Relaxed structures: GaAl2As3

The amount of Si in GaAl2As3 was varied, by putting it in place of one Ga atom in cells of 54 and 24 atoms. In each cell the atoms and the lattice relaxed.

Si substituting for Ga in GaAl2As3 (P3m1), 11.1% Si, relaxed in r2SCAN (VASP):
{"group": "R3m", "cell": {"a": 12.056, "c": 29.37}, "sites": [["Al", "9b", 0.1106, 0.2212, 0.8885], ["Al", "9b", 0.1109, 0.2218, 0.5554], ["Al", "9b", 0.111, 0.5555, 0.8888], ["Al", "9b", 0.2214, 0.4427, 0.777], ["Al", "9b", 0.2218, 0.1109, 0.7776], ["Al", "9b", 0.2219, 0.1109, 0.4444], ["As", "3a", 0, 0, 0.081], ["As", "3a", 0, 0, 0.417], ["As", "3a", 0, 0, 0.7503], ["As", "9b", 0.1095, 0.2189, 0.9731], ["As", "9b", 0.1108, 0.2216, 0.3056], ["As", "9b", 0.1108, 0.2217, 0.6388], ["As", "9b", 0.2218, 0.1109, 0.1944], ["As", "9b", 0.222, 0.444, 0.5279], ["As", "9b", 0.2222, 0.4443, 0.1946], ["As", "18c", 0.0002, 0.3339, 0.0837], ["Ga", "3a", 0, 0, 0.3336], ["Ga", "3a", 0, 0, 0.6668], ["Ga", "18c", 0.0017, 0.3349, 0.3337], ["Si", "3a", 0, 0, 0.999]]}

Si substituting for Ga in GaAl2As3 (P3m1), 11.1% Si, relaxed in PBEsol (GPAW):
{"group": "R3m", "cell": {"a": 12.079, "c": 29.438}, "sites": [["Al", "9b", 0.1105, 0.2211, 0.8884], ["Al", "9b", 0.1109, 0.2218, 0.5553], ["Al", "9b", 0.111, 0.5555, 0.8888], ["Al", "9b", 0.2214, 0.4427, 0.7771], ["Al", "9b", 0.2218, 0.1109, 0.7776], ["Al", "9b", 0.2219, 0.1109, 0.4445], ["As", "3a", 0, 0, 0.0811], ["As", "3a", 0, 0, 0.4172], ["As", "3a", 0, 0, 0.7503], ["As", "9b", 0.1092, 0.2184, 0.973], ["As", "9b", 0.1108, 0.2216, 0.3056], ["As", "9b", 0.1108, 0.2217, 0.6387], ["As", "9b", 0.2219, 0.1109, 0.1944], ["As", "9b", 0.222, 0.4439, 0.5278], ["As", "9b", 0.2221, 0.4443, 0.1946], ["As", "18c", 0.0003, 0.333, 0.4171], ["Ga", "3a", 0, 0, 0.3336], ["Ga", "3a", 0, 0, 0.6668], ["Ga", "18c", 0.0001, 0.3318, 0.667], ["Si", "3a", 0, 0, 0.9991]]}

Si substituting for Ga in GaAl2As3 (P3m1), 25% Si, relaxed in r2SCAN (VASP):
{"group": "P3m1", "cell": {"a": 8.043, "c": 9.753}, "sites": [["Al", "1b", "1/3", "2/3", 0.663], ["Al", "1c", "2/3", "1/3", 0.3363], ["Al", "3d", 0.1674, 0.3348, 0.3299], ["Al", "3d", 0.3303, 0.1651, 0.6668], ["As", "1a", 0, 0, 0.2432], ["As", "1b", "1/3", "2/3", 0.9146], ["As", "1c", "2/3", "1/3", 0.5898], ["As", "3d", 0.166, 0.332, 0.5818], ["As", "3d", 0.3277, 0.1638, 0.9201], ["As", "3d", 0.5006, 0.0011, 0.2518], ["Ga", "3d", 0.004, 0.502, 0.0012], ["Si", "1a", 0, 0, 0.998]]}

Si substituting for Ga in GaAl2As3 (P3m1), 25% Si, relaxed in PBEsol (GPAW):
{"group": "P3m1", "cell": {"a": 8.054, "c": 9.793}, "sites": [["Al", "1b", "1/3", "2/3", 0.6622], ["Al", "1c", "2/3", "1/3", 0.3381], ["Al", "3d", 0.1672, 0.3344, 0.3301], ["Al", "3d", 0.3297, 0.1649, 0.6666], ["As", "1a", 0, 0, 0.2429], ["As", "1b", "1/3", "2/3", 0.9134], ["As", "1c", "2/3", "1/3", 0.5909], ["As", "3d", 0.1659, 0.3318, 0.5813], ["As", "3d", 0.3274, 0.1637, 0.9193], ["As", "3d", 0.5008, 0.0016, 0.2525], ["Ga", "3d", 0.0044, 0.5022, 0.0017], ["Si", "1a", 0, 0, 0.9979]]}
